Relaxed structures: Pb4SeTe3

In Pb4SeTe3, every Pb atom was replaced by Sn or Ba. Each began in the structure of Pb4SeTe3, and the atoms and the lattice relaxed within its symmetry.

Pb4SeTe3 (Pmmm), relaxed in r2SCAN (our DFT code):
{"group": "Pmmm", "cell": {"a": 4.552, "b": 6.473, "c": 9.112}, "sites": [["Pb", "1b", 0.5, 0, 0], ["Pb", "1d", 0.5, 0, 0.5], ["Pb", "2r", 0, 0.5, 0.263], ["Se", "1h", 0.5, 0.5, 0.5], ["Te", "1f", 0.5, 0.5, 0], ["Te", "2q", 0, 0, 0.2506]]}

Pb4SeTe3 (Pmmm), relaxed in PBEsol (our DFT code):
{"group": "Pmmm", "cell": {"a": 4.49, "b": 6.385, "c": 8.987}, "sites": [["Pb", "1b", 0.5, 0, 0], ["Pb", "1d", 0.5, 0, 0.5], ["Pb", "2r", 0, 0.5, 0.2631], ["Se", "1h", 0.5, 0.5, 0.5], ["Te", "1f", 0.5, 0.5, 0], ["Te", "2q", 0, 0, 0.2502]]}

Pb4SeTe3 (Pmmm), relaxed in vdW-DF3-opt2 (Quantum ESPRESSO):
{"group": "Pmmm", "cell": {"a": 4.532, "b": 6.445, "c": 9.072}, "sites": [["Pb", "1b", 0.5, 0, 0], ["Pb", "1d", 0.5, 0, 0.5], ["Pb", "2r", 0, 0.5, 0.2629], ["Se", "1h", 0.5, 0.5, 0.5], ["Te", "1f", 0.5, 0.5, 0], ["Te", "2q", 0, 0, 0.2503]]}

Pb4SeTe3 (Pmmm), relaxed in HSE06 (our DFT code):
{"group": "Pmmm", "cell": {"a": 4.544, "b": 6.445, "c": 9.102}, "sites": [["Pb", "1b", 0.5, 0, 0], ["Pb", "1d", 0.5, 0, 0.5], ["Pb", "2r", 0, 0.5, 0.2629], ["Se", "1h", 0.5, 0.5, 0.5], ["Te", "1f", 0.5, 0.5, 0], ["Te", "2q", 0, 0, 0.2506]]}

Pb4SeTe3 (Pmmm), relaxed in r2SCAN0+SOC (our DFT code):
{"group": "Pmmm", "cell": {"a": 4.53, "b": 6.413, "c": 9.068}, "sites": [["Pb", "1b", 0.5, 0, 0], ["Pb", "1d", 0.5, 0, 0.5], ["Pb", "2r", 0, 0.5, 0.2633], ["Se", "1h", 0.5, 0.5, 0.5], ["Te", "1f", 0.5, 0.5, 0], ["Te", "2q", 0, 0, 0.251]]}

Sn4SeTe3 (Pmmm), relaxed in r2SCAN (our DFT code):
{"group": "Pmmm", "cell": {"a": 4.435, "b": 6.309, "c": 8.87}, "sites": [["Se", "1h", 0.5, 0.5, 0.5], ["Sn", "1b", 0.5, 0, 0], ["Sn", "1d", 0.5, 0, 0.5], ["Sn", "2r", 0, 0.5, 0.2632], ["Te", "1f", 0.5, 0.5, 0], ["Te", "2q", 0, 0, 0.2501]]}

Sn4SeTe3 (Pmmm), relaxed in PBEsol (our DFT code):
{"group": "Pmmm", "cell": {"a": 4.377, "b": 6.226, "c": 8.756}, "sites": [["Se", "1h", 0.5, 0.5, 0.5], ["Sn", "1b", 0.5, 0, 0], ["Sn", "1d", 0.5, 0, 0.5], ["Sn", "2r", 0, 0.5, 0.2636], ["Te", "1f", 0.5, 0.5, 0], ["Te", "2q", 0, 0, 0.2498]]}

Sn4SeTe3 (Pmmm), relaxed in vdW-DF3-opt2 (Quantum ESPRESSO):
{"group": "Pmmm", "cell": {"a": 4.426, "b": 6.299, "c": 8.857}, "sites": [["Se", "1h", 0.5, 0.5, 0.5], ["Sn", "1b", 0.5, 0, 0], ["Sn", "1d", 0.5, 0, 0.5], ["Sn", "2r", 0, 0.5, 0.2632], ["Te", "1f", 0.5, 0.5, 0], ["Te", "2q", 0, 0, 0.2499]]}

Sn4SeTe3 (Pmmm), relaxed in HSE06 (our DFT code):
{"group": "Pmmm", "cell": {"a": 4.434, "b": 6.284, "c": 8.872}, "sites": [["Se", "1h", 0.5, 0.5, 0.5], ["Sn", "1b", 0.5, 0, 0], ["Sn", "1d", 0.5, 0, 0.5], ["Sn", "2r", 0, 0.5, 0.2631], ["Te", "1f", 0.5, 0.5, 0], ["Te", "2q", 0, 0, 0.2502]]}

Sn4SeTe3 (Pmmm), relaxed in r2SCAN0+SOC (our DFT code):
{"group": "Pmmm", "cell": {"a": 4.426, "b": 6.274, "c": 8.862}, "sites": [["Se", "1h", 0.5, 0.5, 0.5], ["Sn", "1b", 0.5, 0, 0], ["Sn", "1d", 0.5, 0, 0.5], ["Sn", "2r", 0, 0.5, 0.2632], ["Te", "1f", 0.5, 0.5, 0], ["Te", "2q", 0, 0, 0.2504]]}

Ba4SeTe3 (Pmmm), relaxed in PBEsol (our DFT code):
{"group": "Pmmm", "cell": {"a": 4.83, "b": 6.859, "c": 9.696}, "sites": [["Ba", "1b", 0.5, 0, 0], ["Ba", "1d", 0.5, 0, 0.5], ["Ba", "2r", 0, 0.5, 0.2628], ["Se", "1h", 0.5, 0.5, 0.5], ["Te", "1f", 0.5, 0.5, 0], ["Te", "2q", 0, 0, 0.2517]]}

Ba4SeTe3 (Pmmm), relaxed in vdW-DF3-opt2 (Quantum ESPRESSO):
{"group": "Pmmm", "cell": {"a": 4.871, "b": 6.916, "c": 9.776}, "sites": [["Ba", "1b", 0.5, 0, 0], ["Ba", "1d", 0.5, 0, 0.5], ["Ba", "2r", 0, 0.5, 0.2627], ["Se", "1h", 0.5, 0.5, 0.5], ["Te", "1f", 0.5, 0.5, 0], ["Te", "2q", 0, 0, 0.2517]]}

Ba4SeTe3 (Pmmm), relaxed in r2SCAN0+SOC (our DFT code):
{"group": "Pmmm", "cell": {"a": 4.903, "b": 6.962, "c": 9.84}, "sites": [["Ba", "1b", 0.5, 0, 0], ["Ba", "1d", 0.5, 0, 0.5], ["Ba", "2r", 0, 0.5, 0.2627], ["Se", "1h", 0.5, 0.5, 0.5], ["Te", "1f", 0.5, 0.5, 0], ["Te", "2q", 0, 0, 0.2521]]}

Sn4SeTe3 (Pmmm), held on the lattice of Pb4SeTe3, relaxed in r2SCAN (our DFT code):
{"group": "Pmmm", "cell": {"a": 4.552, "b": 6.472, "c": 9.112}, "sites": [["Se", "1h", 0.5, 0.5, 0.5], ["Sn", "1b", 0.5, 0, 0], ["Sn", "1d", 0.5, 0, 0.5], ["Sn", "2r", 0, 0.5, 0.2633], ["Te", "1f", 0.5, 0.5, 0], ["Te", "2q", 0, 0, 0.2505]]}

Sn4SeTe3 (Pmmm), held on the lattice of Pb4SeTe3, relaxed in PBEsol (our DFT code):
{"group": "Pmmm", "cell": {"a": 4.489, "b": 6.385, "c": 8.987}, "sites": [["Se", "1h", 0.5, 0.5, 0.5], ["Sn", "1b", 0.5, 0, 0], ["Sn", "1d", 0.5, 0, 0.5], ["Sn", "2r", 0, 0.5, 0.2636], ["Te", "1f", 0.5, 0.5, 0], ["Te", "2q", 0, 0, 0.2501]]}

Sn4SeTe3 (Pmmm), held on the lattice of Pb4SeTe3, relaxed in vdW-DF3-opt2 (Quantum ESPRESSO):
{"group": "Pmmm", "cell": {"a": 4.532, "b": 6.445, "c": 9.072}, "sites": [["Se", "1h", 0.5, 0.5, 0.5], ["Sn", "1b", 0.5, 0, 0], ["Sn", "1d", 0.5, 0, 0.5], ["Sn", "2r", 0, 0.5, 0.2632], ["Te", "1f", 0.5, 0.5, 0], ["Te", "2q", 0, 0, 0.2502]]}

Sn4SeTe3 (Pmmm), held on the lattice of Pb4SeTe3, relaxed in HSE06 (our DFT code):
{"group": "Pmmm", "cell": {"a": 4.545, "b": 6.445, "c": 9.1}, "sites": [["Se", "1h", 0.5, 0.5, 0.5], ["Sn", "1b", 0.5, 0, 0], ["Sn", "1d", 0.5, 0, 0.5], ["Sn", "2r", 0, 0.5, 0.2631], ["Te", "1f", 0.5, 0.5, 0], ["Te", "2q", 0, 0, 0.2507]]}

Sn4SeTe3 (Pmmm), held on the lattice of Pb4SeTe3, relaxed in r2SCAN0+SOC (our DFT code):
{"group": "Pmmm", "cell": {"a": 4.529, "b": 6.413, "c": 9.07}, "sites": [["Se", "1h", 0.5, 0.5, 0.5], ["Sn", "1b", 0.5, 0, 0], ["Sn", "1d", 0.5, 0, 0.5], ["Sn", "2r", 0, 0.5, 0.2633], ["Te", "1f", 0.5, 0.5, 0], ["Te", "2q", 0, 0, 0.2509]]}
